Crystal record: CeRuCo (Imma)

CeRuCo was modelled from CeRuFe (Imma; itself made from CeRu2 by substitution) by replacing Fe by Co.

We optimised the atoms and lattice with plane-wave PBEsol in VASP, keeping the symmetry. We then ran LDA (GPAW) on the result. For comparison we relaxed it with the machine-learned potential PET-OMat-S.

Computing times, on virtual CPUs of a shared Intel Xeon server
Method | k-points | One run
PBEsol (VASP) | 11×11×11 | not given
LDA (GPAW) | 11×11×11 | 8.4 min on 8 CPUs
PET-OMat-S | n/a | under 1 s on 1 CPU
One run is the wall time to compute the 6-atom cell from scratch, at fixed geometry with those k-points, plus any analysis of its bands, orbitals and charges, which differs between methods.

The density of states is a broadened average over interpolated bands, and can be 20% or more from the value at the Fermi level itself. Bulk CeRuCo was computed with parallel spins. At its relaxed geometry under PBEsol, one antiparallel start ends about 15 meV per magnetic atom higher, and no other order was tried.

The crystal is orthorhombic (Imma). Its primitive cell in extended XYZ format, in Å:
6
Lattice="-2.3623 2.6693 3.7473 2.3623 -2.6693 3.7473 2.3623 2.6693 -3.7473" pbc="T T T"
Co -1.181 1.335 1.874
Co 1.181 1.335 1.874
Ru 0 2.669 0
Ru 0 0 0
Ce 2.362 1.335 -0.931
Ce 0 1.335 4.679

Formation energy (eV/atom): PBEsol gives −0.240, PET-OMat-S gives −0.260
Spin moment per atom (μB): PBEsol gives 0.21, LDA gives 0.15
Volume per atom (Å³): PBEsol gives 15.75, PET-OMat-S gives 16.40
Bulk modulus (GPa): PET-OMat-S gives 129
Density of states at E_F (states/eV per atom): PBEsol gives 1.49, LDA gives 1.51

It has no band gap in PBEsol, and the states at the Fermi level are mainly Co d and Ce f.

At 0 K, PET-OMat-S finds no imaginary vibration in a supercell of 48 atoms.